MgPd5Ag2 (I4/mmm)

MgPd5Ag2 was built from MgPd5Zn2 (I4/mmm) by replacing Zn by Cd, then replacing Cd by Ag.

r2SCAN: meta-GGA DFT (our DFT code), gave the structure
HSE06: hybrid DFT (our DFT code), relaxed for itself
PBEsol: plane-wave DFT (our DFT code), relaxed for itself

Computing times, on virtual CPUs of a shared AMD EPYC server
Method | k-points | One run
r2SCAN (our DFT code) | 10×10×10 | 88 s on 1 CPU
PBEsol (our DFT code) | 10×10×10 | 59 s on 1 CPU
MS1 (VASP) | 10×10×10 | not given
r2SCAN+rVV10 (our DFT code) | 10×10×10 | 50 s on 1 CPU
HSE06 (our DFT code) | 8×8×8 | 48 s on 12 CPUs
HISS (our DFT code) | 8×8×8 | 43 s on 12 CPUs
PBEsol+DMFT (w2dynamics) | 10×10×10 | not given
One run is the wall time to compute the 8-atom cell from scratch, at fixed geometry with those k-points, plus any analysis of its bands, orbitals and charges, which differs between methods. DMFT's k-points and times are for primitive cells, which can have fewer atoms, and one run covers its bands and all the iterations of its loop.

HSE06 tends to make a metal's bands too wide and its moments too large, so a GGA is often nearer to measurement. The density of states is a broadened average over interpolated bands, and can be 20% or more from the value at the Fermi level itself.

The crystal is tetragonal (I4/mmm). Its primitive cell in JSON:
{"lattice_angstrom": [[-3.9491, 0.0, 0.0], [0.0, 3.9491, 0.0], [1.9746, -1.9746, -7.9987]], "species": ["Mg", "Ag", "Ag", "Pd", "Pd", "Pd", "Pd", "Pd"], "fractional": [[0.0, 0.0, 0.0], [0.7502, 0.7502, 0.5004], [0.2498, 0.2498, 0.4996], [0.5, 0.5, 0.0], [0.8784, 0.3784, 0.7568], [0.1216, 0.6216, 0.2432], [0.3784, 0.8784, 0.7568], [0.6216, 0.1216, 0.2432]]}

Property | r2SCAN | HSE06 | PBEsol
Formation energy (eV/atom) | −0.272 | −0.357 | −0.249
Volume per atom (Å³) | 15.59 | 15.74 | 15.20
Bulk modulus (GPa) | 141 | 129 | 155
Density of states at E_F (states/eV per atom) | 0.71 | 0.43 | 0.79
Shear modulus (GPa) | 46 | 46 | 52
Debye temperature from elasticity (K) | 282 | 284 | 299

It has no band gap in r2SCAN, and the states at the Fermi level are mainly Pd d. It has none in HSE06 or HISS either. Dynamical mean-field theory (PBEsol+DMFT in w2dynamics; U = 5.1 eV and J = 0.7 eV on Pd d) describes the paramagnet at 600 K. Such results depend on U and J. The paramagnet is a Fermi liquid. It has a mass enhancement of 1.0 and no large unscreened d moment.

At 0 K, PBEsol finds no imaginary vibration at the zone centre.